Computed properties of Sc4O3Se3 (P2/m)

This crystal was built from Y4O3S3 (P2/m; itself made from La2O3 by substitution) by replacing Y by Sc, then replacing S by Se.

Structure relaxed by PBE in the program VASP. Relaxed separately: the machine-learned potential SevenNet-0.

Computing times, on virtual CPUs of a shared server
Method | k-points | One run
PBE (VASP) | 5×9×4 | 4.3 min on 2 CPUs
SevenNet-0 | n/a | under 1 s on 1 CPU
One run is the wall time to compute the 10-atom cell from scratch, at fixed geometry with those k-points, plus any analysis of its bands, orbitals and charges, which differs between methods.

An atom moved by 1.0 Å as the cell relaxed, so its bonds may not be those that it was built with. The cell's proportions changed by 39% as it relaxed. A machine-learned potential finds that this structure, once disturbed, distorts and gains at least 87 meV per atom.

The crystal is monoclinic (P2/m). Its primitive cell in fractional coordinates:
a, b, c = 7.122, 3.39, 9.265 Å; α, β, γ = 90°, 59.38°, 90°
O 0.3003 0 0.6462
O 0 0 0
O 0.6997 0 0.3538
Se 0.4881 0.5 0.8408
Se 0.5119 0.5 0.1592
Se 0 0.5 0.5
Sc 0.1575 0.5 0.8091
Sc 0.6512 0 0.5953
Sc 0.3488 0 0.4047
Sc 0.8425 0.5 0.1909

Band gap (eV): PBE gives 0.33
Formation energy (eV/atom): PBE gives −2.316, SevenNet-0 gives −2.342
Volume per atom (Å³): PBE gives 19.25, SevenNet-0 gives 19.38
Harmonic-mean electron mass (m_e): PBE gives 0.510
Harmonic-mean hole mass (m_e): PBE gives 1.01

In PBE the gap is indirect; the valence edge is mainly Se p and Sc d; the conduction edge is mainly Sc d.

At 0 K, SevenNet-0 finds it unstable, with imaginary vibration at the zone centre (down to 96i cm⁻¹).